Relaxed structures: Au4AgSn3

A uniaxial stress strained Au4AgSn3 along [001]. Positive strain is tensile. Indices refer to the conventional cell of the ordered crystal (Pmm2). On the hexagonal axes of the simpler crystal in which Ag and Sn aren't told apart, [001] is of the type <10-10>. The atoms and the rest of the lattice relaxed, so that the only stress is the imposed one.

Au4AgSn3 (Pmm2), relaxed in PBEsol (our DFT code):
{"group": "Pmm2", "cell": {"a": 4.287, "b": 5.593, "c": 7.24}, "sites": [["Ag", "1a", 0, 0, 0.6623], ["Au", "2g", 0, 0.2508, 0.9987], ["Au", "2h", 0.5, 0.2464, 0.5015], ["Sn", "1b", 0, 0.5, 0.3441], ["Sn", "1c", 0.5, 0, 0.1616], ["Sn", "1d", 0.5, 0.5, 0.8316]]}

Au4AgSn3 (Pmm2), relaxed in HSE06 (our DFT code):
{"group": "Pmm2", "cell": {"a": 4.315, "b": 5.65, "c": 7.288}, "sites": [["Ag", "1a", 0, 0, 0.6631], ["Au", "2g", 0, 0.2513, 0.0016], ["Au", "2h", 0.5, 0.2469, 0.4984], ["Sn", "1b", 0, 0.5, 0.3451], ["Sn", "1c", 0.5, 0, 0.1608], ["Sn", "1d", 0.5, 0.5, 0.831]]}

Au4AgSn3 (Pmm2), relaxed in optB88-vdW (SIESTA) (doubtful: it relaxed to a cell whose proportions differ from the given one's by over 8%):
{"group": "Pmm2", "cell": {"a": 4.581, "b": 5.8, "c": 7.026}, "sites": [["Ag", "1a", 0, 0, 0.6416], ["Au", "2g", 0, 0.2495, 0.9953], ["Au", "2h", 0.5, 0.2444, 0.5046], ["Sn", "1b", 0, 0.5, 0.3627], ["Sn", "1c", 0.5, 0, 0.1459], ["Sn", "1d", 0.5, 0.5, 0.8499]]}

Au4AgSn3 (Pmm2), -2% uniaxial strain along [001], relaxed in r2SCAN (our DFT code):
{"group": "Pmm2", "cell": {"a": 4.37, "b": 5.686, "c": 7.131}, "sites": [["Ag", "1a", 0, 0, 0.6564], ["Au", "2g", 0, 0.2511, 0.9995], ["Au", "2h", 0.5, 0.2464, 0.5008], ["Sn", "1b", 0, 0.5, 0.35], ["Sn", "1c", 0.5, 0, 0.1562], ["Sn", "1d", 0.5, 0.5, 0.8366]]}

Au4AgSn3 (Pmm2), -2% uniaxial strain along [001], relaxed in PBEsol (our DFT code):
{"group": "Pmm2", "cell": {"a": 4.344, "b": 5.62, "c": 7.091}, "sites": [["Ag", "1a", 0, 0, 0.6556], ["Au", "2g", 0, 0.2506, 0.9982], ["Au", "2h", 0.5, 0.2465, 0.502], ["Sn", "1b", 0, 0.5, 0.3497], ["Sn", "1c", 0.5, 0, 0.157], ["Sn", "1d", 0.5, 0.5, 0.8374]]}

Au4AgSn3 (Pmm2), -2% uniaxial strain along [001], relaxed in HSE06 (our DFT code):
{"group": "Pmm2", "cell": {"a": 4.364, "b": 5.67, "c": 7.143}, "sites": [["Ag", "1a", 0, 0, 0.657], ["Au", "2g", 0, 0.2513, 0.0016], ["Au", "2h", 0.5, 0.2467, 0.4989], ["Sn", "1b", 0, 0.5, 0.3507], ["Sn", "1c", 0.5, 0, 0.1558], ["Sn", "1d", 0.5, 0.5, 0.8356]]}

Au4AgSn3 (Pmm2), -2% uniaxial strain along [001], relaxed in optB88-vdW (SIESTA) (doubtful: it relaxed to a cell whose proportions differ from the given one's by over 8%):
{"group": "Pmm2", "cell": {"a": 4.643, "b": 5.814, "c": 6.886}, "sites": [["Ag", "1a", 0, 0, 0.6334], ["Au", "2g", 0, 0.2493, 0.9947], ["Au", "2h", 0.5, 0.2442, 0.505], ["Sn", "1b", 0, 0.5, 0.3705], ["Sn", "1c", 0.5, 0, 0.1398], ["Sn", "1d", 0.5, 0.5, 0.8569]]}

Au4AgSn3 (Pmm2), -1% uniaxial strain along [001], relaxed in r2SCAN (our DFT code):
{"group": "Pmm2", "cell": {"a": 4.345, "b": 5.669, "c": 7.204}, "sites": [["Ag", "1a", 0, 0, 0.6595], ["Au", "2g", 0, 0.2512, 0.9998], ["Au", "2h", 0.5, 0.2464, 0.5006], ["Sn", "1b", 0, 0.5, 0.3475], ["Sn", "1c", 0.5, 0, 0.1583], ["Sn", "1d", 0.5, 0.5, 0.834]]}

Au4AgSn3 (Pmm2), -1% uniaxial strain along [001], relaxed in PBEsol (our DFT code):
{"group": "Pmm2", "cell": {"a": 4.317, "b": 5.606, "c": 7.163}, "sites": [["Ag", "1a", 0, 0, 0.659], ["Au", "2g", 0, 0.2507, 0.9985], ["Au", "2h", 0.5, 0.2465, 0.5017], ["Sn", "1b", 0, 0.5, 0.347], ["Sn", "1c", 0.5, 0, 0.1592], ["Sn", "1d", 0.5, 0.5, 0.8346]]}

Au4AgSn3 (Pmm2), -1% uniaxial strain along [001], relaxed in HSE06 (our DFT code):
{"group": "Pmm2", "cell": {"a": 4.338, "b": 5.662, "c": 7.215}, "sites": [["Ag", "1a", 0, 0, 0.6602], ["Au", "2g", 0, 0.2513, 0.0016], ["Au", "2h", 0.5, 0.2468, 0.4986], ["Sn", "1b", 0, 0.5, 0.3478], ["Sn", "1c", 0.5, 0, 0.1584], ["Sn", "1d", 0.5, 0.5, 0.8331]]}

Au4AgSn3 (Pmm2), -1% uniaxial strain along [001], relaxed in optB88-vdW (SIESTA) (doubtful: it relaxed to a cell whose proportions differ from the given one's by over 8%):
{"group": "Pmm2", "cell": {"a": 4.614, "b": 5.805, "c": 6.956}, "sites": [["Ag", "1a", 0, 0, 0.638], ["Au", "2g", 0, 0.2495, 0.9953], ["Au", "2h", 0.5, 0.2442, 0.5046], ["Sn", "1b", 0, 0.5, 0.3668], ["Sn", "1c", 0.5, 0, 0.1423], ["Sn", "1d", 0.5, 0.5, 0.8533]]}

Au4AgSn3 (Pmm2), +1% uniaxial strain along [001], relaxed in r2SCAN (our DFT code):
{"group": "Pmm2", "cell": {"a": 4.289, "b": 5.646, "c": 7.349}, "sites": [["Ag", "1a", 0, 0, 0.6656], ["Au", "2g", 0, 0.2513, 0], ["Au", "2h", 0.5, 0.2462, 0.5003], ["Sn", "1b", 0, 0.5, 0.3422], ["Sn", "1c", 0.5, 0, 0.1628], ["Sn", "1d", 0.5, 0.5, 0.8288]]}

Au4AgSn3 (Pmm2), +1% uniaxial strain along [001], relaxed in PBEsol (our DFT code):
{"group": "Pmm2", "cell": {"a": 4.257, "b": 5.586, "c": 7.308}, "sites": [["Ag", "1a", 0, 0, 0.6653], ["Au", "2g", 0, 0.2508, 0.9988], ["Au", "2h", 0.5, 0.2463, 0.5014], ["Sn", "1b", 0, 0.5, 0.3415], ["Sn", "1c", 0.5, 0, 0.1639], ["Sn", "1d", 0.5, 0.5, 0.829]]}

Au4AgSn3 (Pmm2), +1% uniaxial strain along [001], relaxed in HSE06 (our DFT code):
{"group": "Pmm2", "cell": {"a": 4.291, "b": 5.64, "c": 7.361}, "sites": [["Ag", "1a", 0, 0, 0.666], ["Au", "2g", 0, 0.2513, 0.0017], ["Au", "2h", 0.5, 0.2469, 0.4982], ["Sn", "1b", 0, 0.5, 0.3424], ["Sn", "1c", 0.5, 0, 0.163], ["Sn", "1d", 0.5, 0.5, 0.8288]]}

Au4AgSn3 (Pmm2), +1% uniaxial strain along [001], relaxed in optB88-vdW (SIESTA) (doubtful: it relaxed to a cell whose proportions differ from the given one's by over 8%):
{"group": "Pmm2", "cell": {"a": 4.548, "b": 5.795, "c": 7.096}, "sites": [["Ag", "1a", 0, 0, 0.6459], ["Au", "2g", 0, 0.2497, 0.9957], ["Au", "2h", 0.5, 0.2443, 0.5043], ["Sn", "1b", 0, 0.5, 0.3594], ["Sn", "1c", 0.5, 0, 0.1484], ["Sn", "1d", 0.5, 0.5, 0.8462]]}

Au4AgSn3 (Pmm2), +2% uniaxial strain along [001], relaxed in r2SCAN (our DFT code):
{"group": "Pmm2", "cell": {"a": 4.254, "b": 5.641, "c": 7.422}, "sites": [["Ag", "1a", 0, 0, 0.6688], ["Au", "2g", 0, 0.2514, 0], ["Au", "2h", 0.5, 0.2461, 0.5002], ["Sn", "1b", 0, 0.5, 0.3393], ["Sn", "1c", 0.5, 0, 0.1654], ["Sn", "1d", 0.5, 0.5, 0.8259]]}

Au4AgSn3 (Pmm2), +2% uniaxial strain along [001], relaxed in PBEsol (our DFT code):
{"group": "Pmm2", "cell": {"a": 4.221, "b": 5.582, "c": 7.38}, "sites": [["Ag", "1a", 0, 0, 0.6686], ["Au", "2g", 0, 0.2508, 0.9989], ["Au", "2h", 0.5, 0.2462, 0.5012], ["Sn", "1b", 0, 0.5, 0.3386], ["Sn", "1c", 0.5, 0, 0.1665], ["Sn", "1d", 0.5, 0.5, 0.826]]}

Au4AgSn3 (Pmm2), +2% uniaxial strain along [001], relaxed in HSE06 (our DFT code):
{"group": "Pmm2", "cell": {"a": 4.273, "b": 5.626, "c": 7.434}, "sites": [["Ag", "1a", 0, 0, 0.6684], ["Au", "2g", 0, 0.2513, 0.0015], ["Au", "2h", 0.5, 0.247, 0.4983], ["Sn", "1b", 0, 0.5, 0.3399], ["Sn", "1c", 0.5, 0, 0.165], ["Sn", "1d", 0.5, 0.5, 0.8271]]}

Au4AgSn3 (Pmm2), +2% uniaxial strain along [001], relaxed in optB88-vdW (SIESTA) (doubtful: it relaxed to a cell whose proportions differ from the given one's by over 8%):
{"group": "Pmm2", "cell": {"a": 4.512, "b": 5.793, "c": 7.167}, "sites": [["Ag", "1a", 0, 0, 0.6502], ["Au", "2g", 0, 0.2499, 0.9962], ["Au", "2h", 0.5, 0.2443, 0.504], ["Sn", "1b", 0, 0.5, 0.3555], ["Sn", "1c", 0.5, 0, 0.1512], ["Sn", "1d", 0.5, 0.5, 0.8428]]}

Au4AgSn3 (Pmm2), +2% uniaxial strain along [001], other dimensions held, relaxed in r2SCAN (our DFT code):
{"group": "Pmm2", "cell": {"a": 4.319, "b": 5.656, "c": 7.422}, "sites": [["Ag", "1a", 0, 0, 0.6662], ["Au", "2g", 0, 0.2513, 0], ["Au", "2h", 0.5, 0.2461, 0.5004], ["Sn", "1b", 0, 0.5, 0.3416], ["Sn", "1c", 0.5, 0, 0.1631], ["Sn", "1d", 0.5, 0.5, 0.8283]]}

Au4AgSn3 (Pmm2), +2% uniaxial strain along [001], other dimensions held, relaxed in PBEsol (our DFT code):
{"group": "Pmm2", "cell": {"a": 4.289, "b": 5.594, "c": 7.38}, "sites": [["Ag", "1a", 0, 0, 0.6658], ["Au", "2g", 0, 0.2507, 0.9988], ["Au", "2h", 0.5, 0.2462, 0.5015], ["Sn", "1b", 0, 0.5, 0.341], ["Sn", "1c", 0.5, 0, 0.1641], ["Sn", "1d", 0.5, 0.5, 0.8285]]}

Au4AgSn3 (Pmm2), +2% uniaxial strain along [001], other dimensions held, relaxed in HSE06 (our DFT code):
{"group": "Pmm2", "cell": {"a": 4.314, "b": 5.651, "c": 7.434}, "sites": [["Ag", "1a", 0, 0, 0.6668], ["Au", "2g", 0, 0.2513, 0.0017], ["Au", "2h", 0.5, 0.2469, 0.4982], ["Sn", "1b", 0, 0.5, 0.3417], ["Sn", "1c", 0.5, 0, 0.1636], ["Sn", "1d", 0.5, 0.5, 0.8281]]}

Au4AgSn3 (Pmm2), +2% uniaxial strain along [001], other dimensions held, relaxed in optB88-vdW (SIESTA) (doubtful: it relaxed to a cell whose proportions differ from the given one's by over 8%):
{"group": "Pmm2", "cell": {"a": 4.581, "b": 5.801, "c": 7.167}, "sites": [["Ag", "1a", 0, 0, 0.6469], ["Au", "2g", 0, 0.2497, 0.9958], ["Au", "2h", 0.5, 0.2443, 0.5042], ["Sn", "1b", 0, 0.5, 0.3586], ["Sn", "1c", 0.5, 0, 0.1491], ["Sn", "1d", 0.5, 0.5, 0.8454]]}
